Relaxed structures: Ta3NbCr2N6

In Ta3NbCr2N6, the spins of the Cr atoms were started parallel, alternating in sign from one plane of Cr to the next, or absent. Indices refer to the conventional cell of the ordered crystal (Pm). On the hexagonal axes of the simpler crystal in which Nb and Ta aren't told apart, (001) is of the type {10-10}. The atoms, the lattice and the sizes of the moments relaxed in each state.

Ta3NbCr2N6 (Pm), spins ferromagnetic, relaxed in PBE (VASP):
{"group": "Pm", "cell": {"a": 5.111, "b": 2.858, "c": 8.854, "beta": 90.0}, "sites": [["Cr", "1b", 0.0006, 0.5, 0.3334], ["Cr", "1b", 0.4995, 0.5, 0.8331], ["N", "1a", 0.1043, 0, 0.4963], ["N", "1a", 0.1922, 0, 0.2004], ["N", "1a", 0.2043, 0, 0.8035], ["N", "1a", 0.6015, 0, 0.9961], ["N", "1a", 0.6936, 0, 0.7004], ["N", "1a", 0.704, 0, 0.3033], ["Nb", "1a", 0.9989, 0, 0], ["Ta", "1a", 0.5009, 0, 0.5001], ["Ta", "1b", 0.001, 0.5, 0.667], ["Ta", "1b", 0.4991, 0.5, 0.1664]]}

Ta3NbCr2N6 (Pm), spins alternating (001) planes, relaxed in PBE (VASP):
{"group": "Pm", "cell": {"a": 5.129, "b": 2.859, "c": 8.826, "beta": 90.23}, "sites": [["Cr", "1b", 0.5019, 0.5, 0.832], ["Cr", "1b", 0.9994, 0.5, 0.3313], ["N", "1a", 0.2956, 0, 0.3033], ["N", "1a", 0.3069, 0, 0.7007], ["N", "1a", 0.3972, 0, 0.9961], ["N", "1a", 0.7965, 0, 0.8035], ["N", "1a", 0.8072, 0, 0.2011], ["N", "1a", 0.895, 0, 0.4961], ["Nb", "1a", 0.0007, 0, 0.001], ["Ta", "1a", 0.4998, 0, 0.5007], ["Ta", "1b", 0.5001, 0.5, 0.167], ["Ta", "1b", 0.9997, 0.5, 0.6673]]}

Ta3NbCr2N6 (Pm), no spin, relaxed in PBE (VASP):
{"group": "Pm", "cell": {"a": 5.108, "b": 2.842, "c": 8.85, "beta": 90.01}, "sites": [["Cr", "1b", 0.0005, 0.5, 0.668], ["Cr", "1b", 0.4996, 0.5, 0.1652], ["N", "1a", 0.105, 0, 0.5041], ["N", "1a", 0.1912, 0, 0.7997], ["N", "1a", 0.2046, 0, 0.1961], ["N", "1a", 0.6023, 0, 0.0042], ["N", "1a", 0.6927, 0, 0.2998], ["N", "1a", 0.7041, 0, 0.6962], ["Nb", "1a", 0.9993, 0, 0.0001], ["Ta", "1a", 0.5008, 0, 0.4998], ["Ta", "1b", 0.0007, 0.5, 0.3334], ["Ta", "1b", 0.4992, 0.5, 0.8334]]}
